Relaxed structures: W2MoSi6

Biaxial strain was applied to W2MoSi6 in the (001) plane. Positive strain is tensile. Indices refer to the conventional cell of the ordered crystal (C222). On the hexagonal axes of the simpler crystal in which Mo and W aren't told apart, (001) is of the type {0001}. The atoms and the rest of the lattice relaxed, so that the only stress is the imposed one.

W2MoSi6 (C222), +0.8% biaxial strain in the (001) plane, relaxed in PBE (VASP):
{"group": "C222", "cell": {"a": 4.649, "b": 8.062, "c": 6.599}, "sites": [["Mo", "2c", 0, 0.5, 0.5], ["Si", "4h", 0, 0.1629, 0.5], ["Si", "8l", 0.2464, 0.0816, 0.1674], ["W", "4k", 0.25, 0.25, 0.8333]]}

W2MoSi6 (C222), +1.6% biaxial strain in the (001) plane, relaxed in PBE (VASP):
{"group": "C222", "cell": {"a": 4.686, "b": 8.126, "c": 6.566}, "sites": [["Mo", "2c", 0, 0.5, 0.5], ["Si", "4h", 0, 0.1628, 0.5], ["Si", "8l", 0.2463, 0.0816, 0.1674], ["W", "4k", 0.25, 0.25, 0.8333]]}

W2MoSi6 (C222), +2.4% biaxial strain in the (001) plane, relaxed in PBE (VASP):
{"group": "C222", "cell": {"a": 4.723, "b": 8.19, "c": 6.535}, "sites": [["Mo", "2c", 0, 0.5, 0.5], ["Si", "4h", 0, 0.1627, 0.5], ["Si", "8l", 0.2462, 0.0815, 0.1673], ["W", "4k", 0.25, 0.25, 0.8333]]}

W2MoSi6 (C222), +2.4% biaxial strain in the (001) plane, other dimensions held, relaxed in PBE (VASP):
{"group": "C222", "cell": {"a": 4.723, "b": 8.19, "c": 6.633}, "sites": [["Mo", "2c", 0, 0.5, 0.5], ["Si", "4h", 0, 0.1629, 0.5], ["Si", "8l", 0.2466, 0.0817, 0.1673], ["W", "4k", 0.25, 0.25, 0.8333]]}
